Relaxed structures: TaGe2

In TaGe2, every Ta atom was replaced by Ti, Zr or Hf. Each began in the structure of TaGe2, and the atoms and the lattice relaxed within its symmetry.

TaGe2 (P6222), relaxed in r2SCAN-L (VASP):
{"group": "P6_222", "cell": {"a": 4.991, "c": 6.764}, "sites": [["Ge", "6i", 0.1642, 0.3284, 0], ["Ta", "3c", 0, 0.5, "2/3"]]}

TaGe2 (P6222), relaxed in rev-vdW-DF2 (CP2K):
{"group": "P6_222", "cell": {"a": 5.034, "c": 6.819}, "sites": [["Ge", "6i", 0.1652, 0.3304, 0], ["Ta", "3c", 0, 0.5, "2/3"]]}

TiGe2 (P6222), relaxed in r2SCAN+SOC (our DFT code):
{"group": "P6_222", "cell": {"a": 4.918, "c": 6.782}, "sites": [["Ge", "6i", 0.1658, 0.3317, 0], ["Ti", "3c", 0, 0.5, "2/3"]]}

TiGe2 (P6222), relaxed in r2SCAN-L (VASP):
{"group": "P6_222", "cell": {"a": 4.936, "c": 6.796}, "sites": [["Ge", "6i", 0.1662, 0.3325, 0], ["Ti", "3c", 0, 0.5, "2/3"]]}

ZrGe2 (P6222), relaxed in r2SCAN-L (VASP):
{"group": "P6_222", "cell": {"a": 5.174, "c": 7.102}, "sites": [["Ge", "6i", 0.1638, 0.3277, 0], ["Zr", "3c", 0, 0.5, "2/3"]]}

HfGe2 (P6222), relaxed in LDA (VASP):
{"group": "P6_222", "cell": {"a": 5.022, "c": 6.936}, "sites": [["Ge", "6i", 0.1649, 0.3298, 0], ["Hf", "3c", 0, 0.5, "2/3"]]}

HfGe2 (P6222), relaxed in r2SCAN+SOC (our DFT code):
{"group": "P6_222", "cell": {"a": 5.1, "c": 7.013}, "sites": [["Ge", "6i", 0.164, 0.328, 0], ["Hf", "3c", 0, 0.5, "2/3"]]}

HfGe2 (P6222), relaxed in r2SCAN-L (VASP):
{"group": "P6_222", "cell": {"a": 5.12, "c": 7.033}, "sites": [["Ge", "6i", 0.1645, 0.3289, 0], ["Hf", "3c", 0, 0.5, "2/3"]]}

HfGe2 (P6222), relaxed in HSE06 (our DFT code):
{"group": "P6_222", "cell": {"a": 5.104, "c": 7.019}, "sites": [["Ge", "6i", 0.164, 0.3279, 0], ["Hf", "3c", 0, 0.5, "2/3"]]}

HfGe2 (P6222), relaxed in rev-vdW-DF2 (CP2K):
{"group": "P6_222", "cell": {"a": 5.165, "c": 7.095}, "sites": [["Ge", "6i", 0.1656, 0.3311, 0], ["Hf", "3c", 0, 0.5, "2/3"]]}

HfGe2 (P6222), held on the lattice of TaGe2, relaxed in r2SCAN (our DFT code):
{"group": "P6_222", "cell": {"a": 4.971, "c": 6.741}, "sites": [["Ge", "6i", 0.1633, 0.3266, 0], ["Hf", "3c", 0, 0.5, "2/3"]]}

HfGe2 (P6222), held on the lattice of TaGe2, relaxed in PBEsol (our DFT code):
{"group": "P6_222", "cell": {"a": 4.941, "c": 6.731}, "sites": [["Ge", "6i", 0.1639, 0.3277, 0], ["Hf", "3c", 0, 0.5, "2/3"]]}

HfGe2 (P6222), held on the lattice of TaGe2, relaxed in r2SCAN+SOC (our DFT code):
{"group": "P6_222", "cell": {"a": 4.97, "c": 6.741}, "sites": [["Ge", "6i", 0.1633, 0.3266, 0], ["Hf", "3c", 0, 0.5, "2/3"]]}

HfGe2 (P6222), held on the lattice of TaGe2, relaxed in r2SCAN-L (VASP):
{"group": "P6_222", "cell": {"a": 4.991, "c": 6.764}, "sites": [["Ge", "6i", 0.1639, 0.3278, 0], ["Hf", "3c", 0, 0.5, "2/3"]]}
